Computed properties of PbCd3S2Te2 (P3m1)

This crystal was built from HgZn3S2Te2 (P3m1; itself made from ZnTe by substitution) by replacing Zn by Cd, then replacing Hg by Pb.

Method
The geometry is from r2SCAN (our DFT code, 500 eV cutoff) under symmetry constraints. Values from the hybrid HSE06 (VASP) and PBEsol (our DFT code) follow a separate relaxation.

Computing times, on virtual CPUs of a shared AMD EPYC server
Method | k-points | One run
r2SCAN (our DFT code) | 7×7×2 | 67 s on 1 CPU
r2SCAN (VASP) | 7×7×2 | not given
PBEsol (our DFT code) | 7×7×2 | 34 s on 1 CPU
SCAN (VASP) | 7×7×2 | not given
TASK (GPAW) | 7×7×2 | not given
HSE12s (VASP) | 4×4×1 | not given
HSE06 (VASP) | 4×4×1 | not given
One run is the wall time to compute the 8-atom cell from scratch, at fixed geometry with those k-points, plus any analysis of its bands, orbitals and charges, which differs between methods. Semilocal runs correct the energies, forces and stresses of HSE12s (VASP) and HSE06 (VASP) for a coarse k-mesh, and a single run's time leaves them out.

A machine-learned potential finds that this structure, once disturbed, distorts and gains at least 20 meV per atom. Spin-orbit coupling is left out of the properties listed below, though the crystal holds Pb and Te. The formation energy's elemental references include the S8 molecule. The HSE06 k-mesh is coarse, which can put its gap about 0.05 eV off.

Structure
The crystal is trigonal (P3m1). Its primitive cell in JSON:
{"lattice_angstrom": [[4.3579, 0.0, 0.0], [-2.179, 3.7741, 0.0], [0.0, 0.0, 15.6048]], "species": ["S", "S", "Cd", "Cd", "Cd", "Te", "Te", "Pb"], "fractional": [[0.3333, 0.6667, 0.2134], [0.3333, 0.6667, 0.6803], [0.6667, 0.3333, 0.2578], [0.3333, 0.6667, 0.5148], [0.6667, 0.3333, 0.7194], [0.6667, 0.3333, 0.4428], [0.6667, 0.3333, 0.9057], [0.3333, 0.6667, 0.0157]]}

Properties
Property | r2SCAN | HSE06 | PBEsol
Band gap (eV) | 0.71 | 1.13 | 0.31
Formation energy (eV/atom) | −0.551 | −0.508 | −0.377
Volume per atom (Å³) | 32.08 | 32.21 | 31.08
Harmonic-mean electron mass (m_e) | 0.221 | 0.229 | 0.166

In r2SCAN the gap is direct; the valence edge is mainly Te p. TASK in the program GPAW disagrees on the band gap, giving 1.50 eV.

Stability
At 0 K, r2SCAN finds a vibration that is very soft or unstable.